CdHe2TiF6 (Fm-3m)

This crystal was built from CaHe2ZrF6 (Fm-3m) by replacing Zr by Ti, then replacing Ca by Cd.

r2SCAN: meta-GGA DFT (our DFT code), gave the structure
HSE06: hybrid DFT (Quantum ESPRESSO), at the r2SCAN geometry
PBEsol: plane-wave DFT (VASP), relaxed for itself

Computing times, on virtual CPUs of a shared AMD EPYC server
Method | k-points | One run
r2SCAN (our DFT code) | 6×6×6 | 31 s on 1 CPU
PBEsol (VASP) | 6×6×6 | not given
r2SCAN+D3(BJ) (our DFT code) | 6×6×6 | 17 s on 1 CPU
HSE06 (Quantum ESPRESSO) | 3×3×3 | not given
r2SCAN0 (our DFT code) | 3×3×3 | 41 s on 1 CPU
HSE06+BSE (VASP) | 4×4×4 | not given
One run is the wall time to compute the 10-atom cell from scratch, at fixed geometry with those k-points, plus any analysis of its bands, orbitals and charges, which differs between methods. The time of a method with +BSE in its name includes its semilocal bands and screening, but not the run whose gap it borrows.

The HSE06 k-mesh misses a band edge, which was reached by a step of 0.15 eV along the r2SCAN bands.

The crystal is cubic (Fm-3m). Its primitive cell in extended XYZ format, in Å:
10
Lattice="0 4.0885 4.0885 4.0885 0 4.0885 4.0885 4.0885 0" pbc="T T T"
He 2.044 2.044 2.044
He 6.133 6.133 6.133
F 2.219 4.088 4.088
F 5.958 4.088 4.088
F 4.088 2.219 4.088
F 4.088 5.958 4.088
F 4.088 4.088 2.219
F 4.088 4.088 5.958
Cd 0 0 0
Ti 4.088 4.088 4.088

Ti has 6 F at 1.87 Å; Cd has 6 F at 2.22 Å.

Band gap (eV): r2SCAN gives 5.38, HSE06 gives 7.06, PBEsol gives 4.89
Formation energy (eV/atom): r2SCAN gives −2.589, PBEsol gives −2.362
Volume per atom (Å³): r2SCAN gives 13.67, PBEsol gives 13.71
Mean static permittivity: r2SCAN gives 6.5, PBEsol gives 6.8
Bulk modulus (GPa): PBEsol gives 77
Long-wavelength refractive index: r2SCAN gives 1.51, PBEsol gives 1.55

In r2SCAN the gap is direct; the valence edge is mainly F p; the conduction edge is mainly Ti d. Excitons were added by the Bethe-Salpeter equation (HSE06+BSE, in VASP), on PBEsol bands moved rigidly to the gap of HSE06. In tests, such excitons' binding energies lay up to 35% above those of published calculations. The ions are held still. In a polar crystal their screening weakens the real binding, at times severalfold if it is well under 1 eV. The equation's k-mesh and limited bands can put its refractive index 5% off, or 10% near the absorption edge. HSE06's gap is often 1 to 3 eV too narrow in a wide-gap crystal, and about 1 eV in a thin film, which puts the excitons too low by as much, and an index up to 15% too high. In HSE06+BSE, the lowest direct exciton's binding energy is 3.34 eV, the lowest bright exciton's energy is 4.50 eV and the mean refractive index at 589 nm is 1.63. The binding energy counts from the smallest direct gap, and that exciton is dark or weak.

At 0 K, r2SCAN finds no imaginary vibration at the zone centre, though LDA in our DFT code finds a vibration that is very soft or unstable.